Magnetic moments of Rb2Ni2V4O13 (C2/m)

The starting structure is that of K2Fe2Nb4O13 (C2/m), with Nb replaced by V, K replaced by Rb, and Fe replaced by Ni.

VASP relaxed the atoms and the lattice in PBE+U, with PBE PAW potentials (O, V_pv, Ni_pv, Rb_sv), a 520 eV cutoff, Gaussian smearing of 0.05 eV, U = 3.25 eV on V d, U = 6.2 eV on Ni d and 6×6×3 k-points along the computed cell's own vectors. r2SCAN was run once at that geometry, with no U, from the same starting spins. The spins are collinear and spin–orbit coupling is left out, so no moment has an orbital part. An atom's moment is the part within a sphere round it, so the atoms' moments needn't add up to the cell's. In a test, such moments on V to Ni lay typically 0.2 to 0.4 μB from measured ordered moments. In a test, a search of spin orders like the one below ended with antiparallel spins for three in four known antiferromagnets, and with parallel ones for seven in eight ferromagnets.

Computing times, on virtual CPUs of a shared server
Method | k-points | Work | Runs | Total CPU time
PBE+U (VASP) | 6×6×3 | 1 cell of 21 atoms, relaxed | 6 | 5.4 h
r2SCAN (VASP) | 6×6×3 | 1 cell of 21 atoms, fixed geometry | 1 | 1.9 h
A total includes any relaxation, mostly from another method's geometry, and further runs for band edges, spin states, other properties or references, whose cells and meshes can differ.

The PBE+U formation energy is against the pure elements, each relaxed by the same method but with no U on V or Ni. It includes the fitted corrections of Wang et al. (2021) that the Materials Project uses: −0.687 eV for each O, −1.700 eV for each V and −2.541 eV for each Ni. In a test on known compounds, such values lay typically 0.05 eV per atom from measured enthalpies, and over 0.18 in one case of ten. It doesn't show whether the crystal is stable against other compounds.

The crystal is monoclinic, C2/m (No. 12), with a = 15.837 Å, b = 3.802 Å, c = 9.187 Å, β = 100.8°. These and the sites are of the conventional cell, and the computed one has 21 atoms.

Element | Site | Position | Spin moment in PBE+U (μB) | Spin moment in r2SCAN (μB)
O | 4i | 0.3787, 0, 0.3934 | 0.03 | 0.06
O | 2c | 0, 0, 1/2 | 0.00 | 0.00
O | 4i | 0.2994, 0, 0.0651 | 0.03 | 0.05
O | 4i | 0.1655, 0, 0.4276 | 0.01 | 0.03
O | 4i | 0.0752, 0, 0.8114 | 0.00 | 0.01
O | 4i | 0.2231, 0, 0.7334 | 0.04 | 0.09
O | 4i | 0.1360, 0, 0.1049 | 0.02 | 0.05
V | 4i | 0.8323, 0, 0.0631 | 0.02 | 0.01
V | 4i | 0.1193, 0, 0.5790 | 0.04 | 0.02
Ni | 4i | 0.2444, 0, 0.2692 | 1.78 | 1.65
Rb | 4i | 0.5500, 0, 0.2517 | 0.00 | 0.00

Net spin moment of the 21-atom cell: PBE+U gives 4.00 μB, r2SCAN gives 4.00 μB
Formation energy: PBE+U gives −2.118 eV/atom
Volume: PBE+U gives 12.94 Å³ per atom

In PBE+U the state given has parallel spins, and a gap at the computed k-points. Its spins started with sizes of 3 μB on V and 3 μB on Ni. The crystal was first relaxed from a start with parallel spins, and one other pattern of signs was then tried at that geometry. The first state is the one given. The other had antiparallel spins that cancel, and lay within 1 meV per atom of Ni of it, above or below. So small a difference leaves the true order open. The relaxation kept the symmetry of the atoms and their starting spins. Any distortions of under 0.02 Å were then averaged out.